Ga6TeSe3S2 (Cm)

The starting structure is that of GaSe (R3m), with 1/3 of the Se replaced by S and 1/6 of the Se replaced by Te in one ordered arrangement.

PBE+D3(BJ): plane-wave DFT (our DFT code), gave the structure
HSE06@PBE: hybrid DFT (GPAW), at the PBE+D3(BJ) geometry
PET-MAD-S 1.6+D3(BJ): machine-learned potential, relaxed for itself

Computing times, on virtual CPUs of a shared Intel Xeon (Granite Rapids) server
Method | k-points | One run
PBE+D3(BJ) (our DFT code) | 5×5×4 | 2.9 min on 2 CPUs
r2SCAN+rVV10 (our DFT code) | 5×5×4 | 3.3 min on 2 CPUs
HSE06@PBE (GPAW) | 3×3×2 | not given
PET-MAD-S 1.6+D3(BJ) | n/a | under 1 s on 1 CPU
One run is the wall time to compute the 12-atom cell from scratch, at fixed geometry with those k-points, plus any analysis of its bands, orbitals and charges, which differs between methods.

Spin-orbit coupling is left out of the properties listed below, though the crystal holds Te. The formation energy's elemental references include the S8 molecule.

{"space_group": "Cm (No. 8)", "abc_angstrom": [6.522, 11.299, 8.262], "angles": [90, 105.63, 90], "sites": [["S", "4b", 0.0989, 0.333, 0.2907], ["Ga", "4b", 0.1229, 0.1733, 0.8515], ["Ga", "4b", 0.2264, 0.1722, 0.1586], ["Ga", "2a", 0.6022, 0, 0.8521], ["Ga", "2a", 0.7099, 0, 0.1593], ["Se", "4b", 0.3977, 0.1667, 0.6995], ["Se", "2a", 0.1027, 0, 0.2985], ["Te", "2a", 0.8912, 0, 0.6834]]}

At 0 K, PET-MAD-S 1.6+D3(BJ) finds no imaginary vibration in a supercell of 48 atoms.

Property | PBE+D3(BJ) | HSE06@PBE | PET-MAD-S 1.6+D3(BJ)
Band gap (eV) | 0.89 | 1.60 | n/a
Formation energy (eV/atom) | −0.558 | n/a | −0.676
Volume per atom (Å³) | 24.43 | n/a | 24.38
Bulk modulus (GPa) | n/a | n/a | 31

In PBE+D3(BJ) the gap is direct; the valence edge is mainly Se p and S p.